Relaxed structures from a DFT study of 2H-MoSe2 (P63/mmc) with As on 2.08% of the Se sites (6.7×10²⁰ cm⁻³); bulk layered crystal, periodic array of neutral dopants, at the undoped r2SCAN+rVV10 lattice

They can include metastable forms, forms that only their symmetry keeps from distorting, and reference structures, such as a clean host or a free molecule. Many lattices were held, and may come from another functional.

A doped cell (1 As, 24 Mo and 47 Se atoms), relaxed in r2SCAN+rVV10 on the undoped crystal's lattice:
72
Lattice="9.916 -5.725 0 0 -11.45 0 0 0 -13.0926" pbc="T T T"
Se 6.611 -13.363 -11.469
Se 1.653 -10.5 -11.47
Se 4.957 -10.5 -11.47
Se 8.264 -10.501 -11.47
Se 0 -7.638 -11.47
Se 3.305 -7.638 -11.469
Se 6.612 -7.637 -11.47
Se 1.653 -4.776 -11.47
Se 4.959 -4.775 -11.47
Se 8.264 -4.775 -11.47
Se 0 -1.912 -11.469
Se 3.305 -1.912 -11.47
Mo 4.958 -12.408 -9.809
Mo 8.265 -12.409 -9.808
Mo 0 -9.546 -9.808
Mo 3.304 -9.546 -9.808
Mo 6.611 -9.546 -9.81
Mo 1.652 -6.684 -9.808
Mo 4.958 -6.683 -9.809
Mo 8.264 -6.682 -9.808
Mo 0 -3.821 -9.809
Mo 3.305 -3.821 -9.81
Mo 6.612 -3.821 -9.808
Mo 1.653 -0.957 -9.808
Se 6.611 -13.363 -8.151
Se 4.958 -10.5 -8.151
Se 8.264 -10.5 -8.151
Se 3.305 -7.638 -8.151
Se 6.611 -7.638 -8.151
Se 1.653 -4.775 -8.151
Se 4.958 -4.775 -8.151
Se 0 -1.912 -8.151
Se 3.305 -1.913 -8.151
Se 1.649 -10.498 -8.147
Se 0 -7.642 -8.147
Se 8.267 -4.773 -8.147
As 0 -9.534 -4.953
Se 6.62 -15.255 -4.936
Se 1.645 -12.39 -4.936
Se 4.948 -12.391 -4.938
Se 8.266 -12.407 -4.936
Se 3.296 -9.53 -4.936
Se 6.611 -9.534 -4.937
Se 1.651 -6.682 -4.935
Se 4.968 -6.666 -4.938
Se 8.271 -6.665 -4.936
Se 0 -3.82 -4.938
Se 3.305 -3.809 -4.937
Mo 8.27 -16.21 -3.278
Mo 3.301 -13.35 -3.28
Mo 6.6 -13.344 -3.284
Mo 1.646 -10.484 -3.278
Mo 4.956 -10.484 -3.281
Mo 8.262 -10.492 -3.28
Mo 0 -7.634 -3.277
Mo 3.316 -7.62 -3.284
Mo 6.615 -7.625 -3.28
Mo 1.655 -4.767 -3.28
Mo 4.96 -4.759 -3.28
Mo 0 -1.913 -3.284
Se 6.608 -15.249 -1.623
Se 4.952 -12.393 -1.623
Se 8.253 -12.399 -1.622
Se 0 -9.535 -1.618
Se 3.308 -9.524 -1.622
Se 6.611 -9.534 -1.624
Se 1.663 -6.674 -1.622
Se 4.964 -6.668 -1.623
Se 8.27 -6.679 -1.622
Se 0 -3.816 -1.623
Se 3.305 -3.809 -1.624
Se 1.646 -0.954 -1.622
